Relaxed structures: Rh3Al

In Rh3Al, one Al atom in 6 was replaced by Ga or Cd. All runs used one cell of 24 atoms, in which the atoms and the lattice relaxed.

Rh3Al (P63/mmc), relaxed in LDA (VASP):
{"group": "P6_3/mmc", "cell": {"a": 5.348, "c": 4.283}, "sites": [["Al", "2d", "1/3", "2/3", 0.75], ["Rh", "6h", 0.1671, 0.3342, 0.25]]}

Ga substituting for Al in Rh3Al (P63/mmc), 1 in 6, relaxed in r2SCAN (VASP):
{"group": "R32", "cell": {"a": 9.364, "c": 13.006}, "sites": [["Al", "6c", 0, 0, 0.3336], ["Al", "9e", 0, 0.667, 0.5], ["Ga", "3a", 0, 0, 0], ["Rh", "9d", 0, 0.5005, 0], ["Rh", "9e", 0, 0.1661, 0.5], ["Rh", "18f", 0.0002, 0.1661, 0.167], ["Rh", "18f", 0.0006, 0.5009, 0.3334]]}

Ga substituting for Al in Rh3Al (P63/mmc), 1 in 6, relaxed in PBEsol (GPAW):
{"group": "R32", "cell": {"a": 9.351, "c": 12.984}, "sites": [["Al", "6c", 0, 0, 0.1664], ["Al", "9d", 0, 0.6669, 0], ["Ga", "3b", 0, 0, 0.5], ["Rh", "9d", 0, 0.1663, 0], ["Rh", "9e", 0, 0.5004, 0.5], ["Rh", "18f", 0.0001, 0.1662, 0.667], ["Rh", "18f", 0.0004, 0.5006, 0.8334]]}

Ga substituting for Al in Rh3Al (P63/mmc), 1 in 6, relaxed in LDA (VASP):
{"group": "R32", "cell": {"a": 9.263, "c": 12.856}, "sites": [["Al", "6c", 0, 0, 0.1664], ["Al", "9d", 0, 0.6669, 0], ["Ga", "3b", 0, 0, 0.5], ["Rh", "9d", 0, 0.1664, 0], ["Rh", "9e", 0, 0.5003, 0.5], ["Rh", "18f", 0.0001, 0.1662, 0.6669], ["Rh", "18f", 0.0003, 0.5005, 0.8334]]}

Cd substituting for Al in Rh3Al (P63/mmc), 1 in 6, relaxed in r2SCAN (VASP):
{"group": "R32", "cell": {"a": 9.394, "c": 13.125}, "sites": [["Al", "6c", 0, 0, 0.3348], ["Al", "9e", 0, 0.6654, 0.5], ["Cd", "3a", 0, 0, 0], ["Rh", "9d", 0, 0.5008, 0], ["Rh", "9e", 0, 0.1658, 0.5], ["Rh", "18f", 0.0005, 0.1679, 0.1707], ["Rh", "18f", 0.0053, 0.5034, 0.3324]]}

Cd substituting for Al in Rh3Al (P63/mmc), 1 in 6, relaxed in PBEsol (GPAW):
{"group": "R32", "cell": {"a": 9.374, "c": 13.093}, "sites": [["Al", "6c", 0, 0, 0.3348], ["Al", "9e", 0, 0.6655, 0.5], ["Cd", "3a", 0, 0, 0], ["Rh", "9d", 0, 0.5009, 0], ["Rh", "9e", 0, 0.1661, 0.5], ["Rh", "18f", 0.0004, 0.1677, 0.1703], ["Rh", "18f", 0.0043, 0.5025, 0.3324]]}

Cd substituting for Al in Rh3Al (P63/mmc), 1 in 6, relaxed in LDA (VASP):
{"group": "R32", "cell": {"a": 9.289, "c": 12.969}, "sites": [["Al", "6c", 0, 0, 0.3348], ["Al", "9e", 0, 0.6654, 0.5], ["Cd", "3a", 0, 0, 0], ["Rh", "9d", 0, 0.5009, 0], ["Rh", "9e", 0, 0.1661, 0.5], ["Rh", "18f", 0.0004, 0.1679, 0.1705], ["Rh", "18f", 0.0045, 0.5025, 0.3323]]}
